Crystal record: Mo3ReS4Te4 (Pm)

The starting structure is that of MoS2 (P6_3/mmc), with 1/2 of the S replaced by Te and 1/4 of the Mo replaced by Re in one ordered arrangement.

PBE+D3(BJ): plane-wave DFT (VASP), gave the structure

Computing times, on virtual CPUs of a shared server
Method | k-points | One run
PBE+D3(BJ) (VASP) | 5×9×2 | 4.4 min on 1 CPU
r2SCAN+rVV10 (VASP) | 5×9×2 | 8 min on 2 CPUs
One run is the wall time to compute the 12-atom cell from scratch, at fixed geometry with those k-points, plus any analysis of its bands, orbitals and charges, which differs between methods.

The density of states is a broadened average over interpolated bands, and can be 20% or more from the value at the Fermi level itself. The formation energy's elemental references include the S8 molecule.

data_Mo3ReS4Te4
_symmetry_space_group_name_H-M 'Pm'
_symmetry_Int_Tables_number 6
_cell_length_a 5.722
_cell_length_b 3.284
_cell_length_c 13.016
_cell_angle_alpha 90
_cell_angle_beta 91.66
_cell_angle_gamma 90
loop_
_atom_site_label
_atom_site_fract_x
_atom_site_fract_y
_atom_site_fract_z
S1 0.8201 0 0.3765
S2 0.8079 0 0.1408
S3 0.3244 0.5 0.3704
S4 0.1966 0 0.8749
Mo1 0.6552 0.5 0.2575
Mo2 0.3216 0.5 0.7546
Mo3 0.14 0 0.2586
Te1 0.6726 0.5 0.6154
Te2 0.694 0.5 0.8923
Te3 0.1771 0 0.5953
Te4 0.3046 0.5 0.1102
Re1 0.8859 0 0.7535

Property | PBE+D3(BJ)
Formation energy (eV/atom) | −0.503
Volume per atom (Å³) | 20.37
Density of states within 0.4 eV of E_F (states/eV per atom) | 0.25

It has no band gap in PBE+D3(BJ), and the states at the Fermi level are mainly Mo d and Re d.